Relaxed structures: AuCu2Sn3

One point defect at a time was put into AuCu2Sn3: Cu vacancy; Sn vacancy. The perfect cell has 24 atoms. Its lattice was held, and the atoms relaxed.

AuCu2Sn3 (R-3c), relaxed in r2SCAN:
{"group": "R-3c", "cell": {"a": 7.331, "c": 15.55}, "sites": [["Au", "6b", 0, 0, 0], ["Cu", "12c", 0, 0, 0.1695], ["Sn", "18e", 0, 0.3229, 0.75]]}

AuCu2Sn3 (R-3c), relaxed in PBEsol:
{"group": "R-3c", "cell": {"a": 7.293, "c": 15.445}, "sites": [["Au", "6b", 0, 0, 0], ["Cu", "12c", 0, 0, 0.1693], ["Sn", "18e", 0, 0.3229, 0.75]]}

A neutral Cu vacancy in AuCu2Sn3 (R-3c), 24-atom cell, relaxed in r2SCAN:
23
Lattice="-7.3307 0 0 3.6654 -6.3486 0 -3.6654 -2.1162 10.3665" pbc="T T T"
Au -3.665 -6.349 0.007
Cu 0 -4.232 0.044
Sn -1.16 -6.183 1.345
Sn -5.061 -4.262 1.345
Sn -1.109 -2.252 1.345
Cu -3.665 -6.349 2.64
Au -3.665 -2.116 2.559
Sn 1.283 -6.328 3.883
Sn -2.456 -4.295 3.883
Sn -6.157 -2.074 3.883
Cu -3.665 -6.349 5.145
Au 0 -4.232 5.128
Cu -3.665 -2.116 5.212
Sn -1.184 -6.412 6.456
Sn -4.851 -4.168 6.456
Sn -8.626 -2.117 6.456
Cu -3.665 -2.116 7.724
Au -3.665 -6.349 7.768
Cu -7.331 -4.232 7.809
Sn -6.148 -6.284 9.086
Sn -2.368 -4.231 9.086
Sn -6.146 -2.182 9.086
Cu -7.331 -4.232 10.316

A neutral Cu vacancy in AuCu2Sn3 (R-3c), 24-atom cell, relaxed in PBEsol:
23
Lattice="-7.2928 0 0 3.6464 -6.3157 0 -3.6464 -2.1052 10.2964" pbc="T T T"
Au -3.646 -6.316 0.012
Cu 0 -4.21 0.031
Sn -1.149 -6.141 1.348
Sn -5.047 -4.241 1.348
Sn -1.097 -2.25 1.348
Au -3.646 -2.105 2.54
Cu -3.646 -6.316 2.62
Sn 1.274 -6.293 3.849
Sn -2.441 -4.272 3.849
Sn -6.126 -2.066 3.849
Cu -3.646 -6.316 5.107
Au 0 -4.21 5.091
Cu -3.646 -2.105 5.174
Sn -1.175 -6.377 6.414
Sn -4.829 -4.145 6.414
Sn -8.581 -2.11 6.414
Au -3.646 -6.316 7.71
Cu -3.646 -2.105 7.677
Cu -7.293 -4.21 7.753
Sn -6.117 -6.252 9.025
Sn -2.356 -4.208 9.025
Sn -6.113 -2.172 9.025
Cu -7.293 -4.21 10.251

A neutral Sn vacancy in AuCu2Sn3 (R-3c), 24-atom cell, relaxed in r2SCAN:
{"group": "C2", "cell": {"a": 12.697, "b": 7.331, "c": 11.197, "beta": 112.21}, "sites": [["Au", "4c", 0.1221, 0.1256, 0.3803], ["Au", "4c", 0.1257, 0.6318, 0.8746], ["Cu", "4c", 0.042, 0.6258, 0.6205], ["Cu", "4c", 0.0429, 0.1242, 0.1232], ["Cu", "4c", 0.2042, 0.6211, 0.1291], ["Cu", "4c", 0.2156, 0.121, 0.6305], ["Sn", "2a", 0, 0.8049, 0], ["Sn", "4c", 0.0839, 0.4577, 0.2557], ["Sn", "4c", 0.0894, 0.9723, 0.7466], ["Sn", "4c", 0.16, 0.2872, 0.9974], ["Sn", "4c", 0.1622, 0.7829, 0.4995], ["Sn", "4c", 0.2481, 0.447, 0.7462]]}

A neutral Sn vacancy in AuCu2Sn3 (R-3c), 24-atom cell, relaxed in PBEsol:
{"group": "C2", "cell": {"a": 12.631, "b": 7.293, "c": 11.124, "beta": 112.24}, "sites": [["Au", "4c", 0.1218, 0.1265, 0.3803], ["Au", "4c", 0.1258, 0.6315, 0.8744], ["Cu", "4c", 0.0416, 0.6242, 0.6203], ["Cu", "4c", 0.043, 0.1242, 0.1234], ["Cu", "4c", 0.2045, 0.6214, 0.1288], ["Cu", "4c", 0.2149, 0.1214, 0.6301], ["Sn", "2a", 0, 0.8047, 0], ["Sn", "4c", 0.0844, 0.4582, 0.2552], ["Sn", "4c", 0.0891, 0.971, 0.746], ["Sn", "4c", 0.1601, 0.2872, 0.9973], ["Sn", "4c", 0.162, 0.7836, 0.4996], ["Sn", "4c", 0.2481, 0.4473, 0.7455]]}
